Relaxed structures: Li2CoNiO4

In Li2CoNiO4, one Co atom in 4 was replaced by Si or Cd. All runs used one cell of 32 atoms, in which the atoms and the lattice relaxed.

Li2CoNiO4 (Imma), spin-polarized, relaxed in PBEsol (VASP):
{"group": "Imma", "cell": {"a": 5.606, "b": 5.634, "c": 8.189}, "sites": [["Co", "4b", 0, 0, 0.5], ["Li", "4a", 0, 0, 0], ["Li", "4c", 0.25, 0.25, 0.25], ["Ni", "4d", 0.25, 0.25, 0.75], ["O", "8h", 0, 0.02, 0.7302], ["O", "8i", 0.2291, 0.25, 0.4996]]}

Si substituting for Co in Li2CoNiO4 (Imma), 1 in 4, spin-polarized, relaxed in PBEsol (VASP):
{"group": "P2/m", "cell": {"a": 5.582, "b": 5.638, "c": 8.221, "beta": 90.25}, "sites": [["Co", "1a", 0, 0, 0], ["Co", "1d", 0.5, 0, 0], ["Co", "1f", 0, 0.5, 0.5], ["Li", "1b", 0, 0.5, 0], ["Li", "1c", 0, 0, 0.5], ["Li", "1e", 0.5, 0.5, 0], ["Li", "1g", 0.5, 0, 0.5], ["Li", "4o", 0.2474, 0.2489, 0.7551], ["Ni", "4o", 0.2521, 0.2502, 0.2496], ["O", "2m", 0.0191, 0, 0.2303], ["O", "2m", 0.4846, 0, 0.2295], ["O", "2n", 0.0191, 0.5, 0.2714], ["O", "2n", 0.4902, 0.5, 0.2798], ["O", "4o", 0.2498, 0.2303, 0.0011], ["O", "4o", 0.2643, 0.2796, 0.5031], ["Si", "1h", 0.5, 0.5, 0.5]]}

Cd substituting for Co in Li2CoNiO4 (Imma), 1 in 4, spin-polarized, relaxed in PBEsol (VASP):
{"group": "P2/m", "cell": {"a": 5.81, "b": 5.758, "c": 8.14, "beta": 90.94}, "sites": [["Cd", "1c", 0, 0, 0.5], ["Co", "1b", 0, 0.5, 0], ["Co", "1e", 0.5, 0.5, 0], ["Co", "1g", 0.5, 0, 0.5], ["Li", "1a", 0, 0, 0], ["Li", "1d", 0.5, 0, 0], ["Li", "1f", 0, 0.5, 0.5], ["Li", "1h", 0.5, 0.5, 0.5], ["Li", "4o", 0.2485, 0.2551, 0.7533], ["Ni", "4o", 0.2637, 0.252, 0.2426], ["O", "2m", 0.0548, 0, 0.2288], ["O", "2m", 0.4877, 0, 0.7352], ["O", "2n", 0.0131, 0.5, 0.2329], ["O", "2n", 0.4792, 0.5, 0.232], ["O", "4o", 0.2518, 0.2814, 0.0071], ["O", "4o", 0.2838, 0.2475, 0.4758]]}
